Relaxed structures: CuGaO2

The amount of Ru in CuGaO2 was varied, by putting it in place of one Ga atom in cells of 28 and 16 atoms. In each cell the atoms and the lattice relaxed.

Ru substituting for Ga in CuGaO2 (R-3m), 14.3% Ru, spin-polarized, relaxed in HSE06 (VASP):
{"group": "R-3", "cell": {"a": 7.962, "c": 17.122}, "sites": [["Cu", "3b", 0, 0, 0.5], ["Cu", "18f", 0.0482, 0.2392, 0.166], ["Ga", "18f", 0.0452, 0.2355, 0.667], ["O", "6c", 0, 0, 0.3914], ["O", "18f", 0.0473, 0.2376, 0.2744], ["O", "18f", 0.0499, 0.2466, 0.0577], ["Ru", "3a", 0, 0, 0]]}

Ru substituting for Ga in CuGaO2 (R-3m), 14.3% Ru, spin-polarized, relaxed in PBEsol (VASP):
{"group": "R-3", "cell": {"a": 7.936, "c": 17.064}, "sites": [["Cu", "3b", 0, 0, 0.5], ["Cu", "18f", 0.0479, 0.2384, 0.1657], ["Ga", "18f", 0.0452, 0.2355, 0.667], ["O", "6c", 0, 0, 0.3921], ["O", "18f", 0.0471, 0.2375, 0.2737], ["O", "18f", 0.0498, 0.246, 0.058], ["Ru", "3a", 0, 0, 0]]}

Ru substituting for Ga in CuGaO2 (R-3m), 14.3% Ru, spin-polarized, relaxed in r2SCAN (VASP):
{"group": "R-3", "cell": {"a": 7.94, "c": 17.134}, "sites": [["Cu", "3b", 0, 0, 0.5], ["Cu", "18f", 0.0484, 0.2396, 0.166], ["Ga", "18f", 0.045, 0.2353, 0.667], ["O", "6c", 0, 0, 0.3918], ["O", "18f", 0.0469, 0.2375, 0.274], ["O", "18f", 0.0503, 0.2482, 0.0582], ["Ru", "3a", 0, 0, 0]]}

Ru substituting for Ga in CuGaO2 (R-3m), 25% Ru, spin-polarized, relaxed in HSE06 (VASP):
{"group": "R-3m", "cell": {"a": 6.056, "c": 17.083}, "sites": [["Cu", "3b", 0, 0, 0.5], ["Cu", "9d", 0, 0.5, 0.5], ["Ga", "9e", 0, 0.5, 0], ["O", "6c", 0, 0, 0.3921], ["O", "18h", 0.0094, 0.5047, 0.3913], ["Ru", "3a", 0, 0, 0]]}

Ru substituting for Ga in CuGaO2 (R-3m), 25% Ru, spin-polarized, relaxed in PBEsol (VASP):
{"group": "R-3m", "cell": {"a": 6.023, "c": 17.054}, "sites": [["Cu", "3b", 0, 0, 0.5], ["Cu", "9d", 0, 0.5, 0.5], ["Ga", "9e", 0, 0.5, 0], ["O", "6c", 0, 0, 0.3927], ["O", "18h", 0.0071, 0.5035, 0.3921], ["Ru", "3a", 0, 0, 0]]}

Ru substituting for Ga in CuGaO2 (R-3m), 25% Ru, spin-polarized, relaxed in r2SCAN (VASP):
{"group": "R-3m", "cell": {"a": 6.045, "c": 17.088}, "sites": [["Cu", "3a", 0, 0, 0], ["Cu", "9e", 0, 0.5, 0], ["Ga", "9d", 0, 0.5, 0.5], ["O", "6c", 0, 0, 0.1076], ["O", "18h", 0.011, 0.5055, 0.8918], ["Ru", "3b", 0, 0, 0.5]]}
